Relaxed structures: PbGe3C2

In PbGe3C2, every Pb atom was replaced by Zn or Hg. Each began in the structure of PbGe3C2, and the atoms and the lattice relaxed within its symmetry.

PbGe3C2 (P3m1), relaxed in SG4 (VASP):
{"group": "P3m1", "cell": {"a": 3.64, "c": 9.158}, "sites": [["C", "1b", "1/3", "2/3", 0.2365], ["C", "1c", "2/3", "1/3", 0.6933], ["Ge", "1a", 0, 0, 0.2974], ["Ge", "1b", "1/3", "2/3", 0.0204], ["Ge", "1c", "2/3", "1/3", 0.9044], ["Pb", "1a", 0, 0, 0.5979]]}

ZnGe3C2 (P3m1), relaxed in PBEsol (VASP):
{"group": "P3m1", "cell": {"a": 3.437, "c": 8.931}, "sites": [["C", "1b", "1/3", "2/3", 0.249], ["C", "1c", "2/3", "1/3", 0.6631], ["Ge", "1a", 0, 0, 0.3271], ["Ge", "1b", "1/3", "2/3", 0.0329], ["Ge", "1c", "2/3", "1/3", 0.8698], ["Zn", "1a", 0, 0, 0.608]]}

ZnGe3C2 (P3m1), relaxed in SG4 (VASP):
{"group": "P3m1", "cell": {"a": 3.419, "c": 8.94}, "sites": [["C", "1b", "1/3", "2/3", 0.2496], ["C", "1c", "2/3", "1/3", 0.6628], ["Ge", "1a", 0, 0, 0.3272], ["Ge", "1b", "1/3", "2/3", 0.034], ["Ge", "1c", "2/3", "1/3", 0.8687], ["Zn", "1a", 0, 0, 0.6076]]}

HgGe3C2 (P3m1), relaxed in PBEsol (VASP):
{"group": "P3m1", "cell": {"a": 3.469, "c": 9.495}, "sites": [["C", "1b", "1/3", "2/3", 0.2371], ["C", "1c", "2/3", "1/3", 0.696], ["Ge", "1a", 0, 0, 0.3109], ["Ge", "1b", "1/3", "2/3", 0.033], ["Ge", "1c", "2/3", "1/3", 0.8909], ["Hg", "1a", 0, 0, 0.5821]]}

HgGe3C2 (P3m1), relaxed in SG4 (VASP):
{"group": "P3m1", "cell": {"a": 3.439, "c": 9.537}, "sites": [["C", "1b", "1/3", "2/3", 0.2376], ["C", "1c", "2/3", "1/3", 0.6964], ["Ge", "1a", 0, 0, 0.3108], ["Ge", "1b", "1/3", "2/3", 0.0349], ["Ge", "1c", "2/3", "1/3", 0.89], ["Hg", "1a", 0, 0, 0.5802]]}

HgGe3C2 (P3m1), held on the lattice of PbGe3C2, relaxed in r2SCAN (VASP):
{"group": "P3m1", "cell": {"a": 3.673, "c": 9.18}, "sites": [["C", "1b", "1/3", "2/3", 0.2356], ["C", "1c", "2/3", "1/3", 0.6916], ["Ge", "1a", 0, 0, 0.309], ["Ge", "1b", "1/3", "2/3", 0.0233], ["Ge", "1c", "2/3", "1/3", 0.8942], ["Hg", "1a", 0, 0, 0.5962]]}

HgGe3C2 (P3m1), held on the lattice of PbGe3C2, relaxed in PBEsol (VASP):
{"group": "P3m1", "cell": {"a": 3.654, "c": 9.172}, "sites": [["C", "1b", "1/3", "2/3", 0.2376], ["C", "1c", "2/3", "1/3", 0.6866], ["Ge", "1a", 0, 0, 0.3107], ["Ge", "1b", "1/3", "2/3", 0.0251], ["Ge", "1c", "2/3", "1/3", 0.8902], ["Hg", "1a", 0, 0, 0.5998]]}

HgGe3C2 (P3m1), held on the lattice of PbGe3C2, relaxed in SG4 (VASP):
{"group": "P3m1", "cell": {"a": 3.64, "c": 9.159}, "sites": [["C", "1b", "1/3", "2/3", 0.2383], ["C", "1c", "2/3", "1/3", 0.6863], ["Ge", "1a", 0, 0, 0.3105], ["Ge", "1b", "1/3", "2/3", 0.026], ["Ge", "1c", "2/3", "1/3", 0.8896], ["Hg", "1a", 0, 0, 0.5994]]}
